Relaxed structures: GaAlO3

In GaAlO3, a fraction x of the Ga atoms was replaced by In. Every composition used one cell of 10 atoms with 2 of these sites, and the atoms and the lattice relaxed.

InGaAl2O6 (Cm), relaxed in PBE (Quantum ESPRESSO):
{"group": "Cm", "cell": {"a": 12.473, "b": 3.093, "c": 5.947, "beta": 103.24}, "sites": [["Al", "2a", 0.1521, 0.5, 0.3098], ["Al", "2a", 0.414, 0.5, 0.2092], ["Ga", "2a", 0.1017, 0, 0.8048], ["In", "2a", 0.345, 0, 0.6789], ["O", "2a", 0.0185, 0.5, 0.7507], ["O", "2a", 0.1543, 0, 0.1223], ["O", "2a", 0.1656, 0, 0.5439], ["O", "2a", 0.3206, 0.5, 0.4038], ["O", "2a", 0.336, 0.5, 0.9194], ["O", "2a", 0.492, 0, 0.2574]]}
